Computed properties of LaCuZn2 (R3m)

This crystal was derived from LaPtZn2 (R3m) by replacing Pt by Cu.

Our DFT code relaxed the cell in r2SCAN, with our DFT code's soft PAW datasets, plane waves to 500 eV, Gaussian smearing of 0.1 eV. A copy was also relaxed with PBEsol (our DFT code).

Computing times, on virtual CPUs of a shared AMD EPYC server
Method | k-points | One run
r2SCAN (our DFT code) | 10×10×10 | 50 s on 1 CPU
PBEsol (our DFT code) | 10×10×10 | 35 s on 1 CPU
rMS-RPBEl (VASP) | 10×10×10 | not given
rSCAN (GPAW) | 10×10×10 | not given
HSE06 (our DFT code) | 8×8×8 | 47 s on 4 CPUs
HSE12s (our DFT code) | 8×8×8 | 55 s on 4 CPUs
One run is the wall time to compute the 4-atom cell from scratch, at fixed geometry with those k-points, plus any analysis of its bands, orbitals and charges, which differs between methods.

The plasma energy is the unscreened one, from the bands' slopes on the Fermi surface, which was sampled on a fine grid of its own, and not on the k-mesh. It is not the plasmon's energy, which is shifted by transitions between bands. Among metals that have been measured, Drude fits to optical data mostly come within 10% of such values for simple and noble metals. They are up to about 40% lower for transition metals and their compounds, and lower still for strongly correlated ones. The mean over directions is a root mean square, and can be far from the value in any one direction: here the values in the basal plane and along c differ by a factor of up to 1.6. The resistivity is only the part that phonons cause in a perfect, ordered crystal, by the Boltzmann equation with harmonic phonons and no thermal expansion. In tests, half of 74 compounds measured 1.1 to 2 times r2SCAN's value, or 1.2 to 2.1 times PBEsol's, in part from their defects. A quarter measured more, carbides often several times as much, and a few about a third less than was computed. The mean over directions is the inverse of the mean conductivity, and is near a polycrystal's value.

The crystal is trigonal (R3m). Its primitive cell in POSCAR format:
LaCuZn2
1.0
-4.2658 0 0
2.1329 -3.6943 0
2.1329 1.2314 5.1258
Zn La Cu
2 1 1
Direct
0.9635 0.4817 0.4452
0.3971 0.1985 0.5956
0.995 0.9975 0.9926
0.6004 0.8002 0.4006

Property | r2SCAN | PBEsol
Formation energy (eV/atom) | −0.270 | −0.228
Volume per atom (Å³) | 20.19 | 19.50
Resistivity from phonons at 300 K (mean over directions), in μΩ cm | 40.7 | 34.8
Drude plasma energy (mean over directions), in eV | 4.58 | 4.51

It has no band gap in r2SCAN. It has none in HSE06 or HSE12s either.

At 0 K, r2SCAN finds no imaginary vibration in a supercell of 256 atoms.